Crystal record: Na2LiOCl (P4/mmm)

The starting structure is a calculated one from the Alexandria database (agm001606535).

We optimised the atoms and lattice with plane-wave r2SCAN in VASP, keeping the symmetry. We then ran the hybrid HSE06 (VASP) on the result. For comparison we relaxed it with PBEsol (VASP) and the machine-learned potential PET-MAD-S 1.6.

Computing times, on virtual CPUs of a shared Intel Xeon server
Method | k-points | One run
r2SCAN (VASP) | 5×5×7 | not given
PBEsol (VASP) | 5×5×7 | not given
rSCAN (Quantum ESPRESSO) | 5×5×7 | 2.9 min on 1 CPU
MS0 (VASP) | 5×5×7 | not given
HSE06 (VASP) | 3×3×4 | not given
HSE12s (VASP) | 3×3×4 | not given
PET-MAD-S 1.6 | n/a | under 1 s on 1 CPU
One run is the wall time to compute the 5-atom cell from scratch, at fixed geometry with those k-points, plus any analysis of its bands, orbitals and charges, which differs between methods.

Tetragonal, P4/mmm (No. 123), with a = 4.578 Å, c = 3.688 Å
Li 1a (0, 0, 0)
O 1b (0, 0, 1/2)
Na 2e (0, 1/2, 1/2)
Cl 1c (1/2, 1/2, 0)

Na has 4 Cl at 2.94 and 2 O at 2.29 Å.

Property | Method and value
Band gap (eV) | r2SCAN gives 3.72, HSE06 gives 4.59, PBEsol gives 2.97
Formation energy (eV/atom) | r2SCAN gives −1.816, PBEsol gives −1.630
Volume per atom (Å³) | r2SCAN gives 15.46, PBEsol gives 15.63, PET-MAD-S 1.6 gives 15.52
Mean static permittivity | PBEsol gives 10.5
Bulk modulus (GPa) | PBEsol gives 41, PET-MAD-S 1.6 gives 43
Harmonic-mean electron mass (m_e) | r2SCAN gives 0.420, PBEsol gives 0.387
Mean electronic permittivity | PBEsol gives 2.92
Shear modulus (GPa) | PBEsol gives 28, PET-MAD-S 1.6 gives 37
Debye temperature from elasticity (K) | PBEsol gives 469, PET-MAD-S 1.6 gives 535
Highest TO phonon at Γ (cm⁻¹) | PBEsol gives 675, PET-MAD-S 1.6 gives 701

In r2SCAN the gap is nearly direct; the valence edge is mainly O p.

At 0 K, PBEsol finds it unstable, with imaginary vibration at the zone centre (down to 27i cm⁻¹), though PBEsol in the program Quantum ESPRESSO finds no imaginary vibration at the zone centre.